Relaxed structures: Al4PAsSb2

In Al4PAsSb2, every As atom was replaced by N or Bi. Each began in the structure of Al4PAsSb2, and the atoms and the lattice relaxed within its symmetry.

Al4PNSb2 (I-42m), relaxed in PBEsol (VASP):
{"group": "I-42m", "cell": {"a": 5.527, "c": 21.769}, "sites": [["Al", "8i", 0.1937, 0.1937, 0.1898], ["Al", "8i", 0.2037, 0.2037, 0.9196], ["N", "4e", 0, 0, 0.133], ["P", "4d", 0, 0.5, 0.25], ["Sb", "4c", 0, 0.5, 0], ["Sb", "4e", 0, 0, 0.361]]}

Al4PBiSb2 (I-42m), relaxed in PBEsol (VASP):
{"group": "I-42m", "cell": {"a": 6.03, "c": 24.108}, "sites": [["Al", "8i", 0.2452, 0.2452, 0.6989], ["Al", "8i", 0.2477, 0.2477, 0.4346], ["Bi", "4e", 0, 0, 0.1328], ["P", "4d", 0, 0.5, 0.25], ["Sb", "4c", 0, 0.5, 0], ["Sb", "4e", 0, 0, 0.3684]]}
